Relaxed structures: CeZnSbO

Films of CeZnSbO with (100) faces were cut to different thicknesses. Each has the bulk's composition, and bare surfaces. Indices refer to the conventional cell of the ordered crystal (P4/nmm). The in-plane lattice was held at the bulk's, and all atoms relaxed.

CeZnSbO (P4/nmm), spin-polarized, relaxed in PBEsol (VASP):
{"group": "P4/nmm", "origin": 2, "cell": {"a": 4.09, "c": 9.379}, "sites": [["Ce", "2c", 0.25, 0.25, 0.377], ["O", "2b", 0.25, 0.75, 0.5], ["Sb", "2c", 0.25, 0.25, 0.8107], ["Zn", "2a", 0.25, 0.75, 0]]}

The (100) surface of CeZnSbO (P4/nmm), 4.1 Å film, spin-polarized, relaxed in PBEsol (VASP):
8
Lattice="4.09 0 0 0 9.3788 0 0 0 15.0451" pbc="T T F"
Sb 2.045 1.313 5.883
Zn 0 9.261 6.722
O 0 5.245 6.774
Ce 2.045 6.127 7.296
Ce 0 3.252 7.749
Zn 2.045 0.118 8.323
O 2.045 4.134 8.271
Sb 0 8.066 9.162

The (100) surface of CeZnSbO (P4/nmm), 6.1 Å film, spin-polarized, relaxed in PBEsol (VASP):
12
Lattice="4.09 0 0 0 9.3788 0 0 0 17.0902" pbc="T T F"
Sb 2.045 1.664 6.151
O 0 4.779 6.646
Ce 2.045 5.649 6.696
Zn 0 0.239 6.886
Zn 2.045 0.49 8.545
Ce 0 3.308 8.545
O 2.045 4.459 8.545
Sb 0 7.524 8.545
Zn 0 0.239 10.205
O 0 4.779 10.444
Ce 2.045 5.649 10.394
Sb 2.045 1.664 10.939

The (100) surface of CeZnSbO (P4/nmm), 8.2 Å film, spin-polarized, relaxed in PBEsol (VASP):
16
Lattice="4.09 0 0 0 9.3788 0 0 0 19.1353" pbc="T T F"
Sb 2.045 1.886 6.217
O 0 4.749 6.703
Ce 2.045 5.573 6.714
Zn 0 0.444 6.774
Sb 0 7.685 8.355
Zn 2.045 0.26 8.477
Ce 0 3.375 8.605
O 2.045 4.575 8.636
O 0 4.803 10.499
Ce 2.045 6.004 10.53
Zn 0 9.119 10.658
Sb 2.045 1.694 10.78
Ce 0 3.806 12.421
O 2.045 4.63 12.432
Zn 2.045 8.934 12.362
Sb 0 7.493 12.918
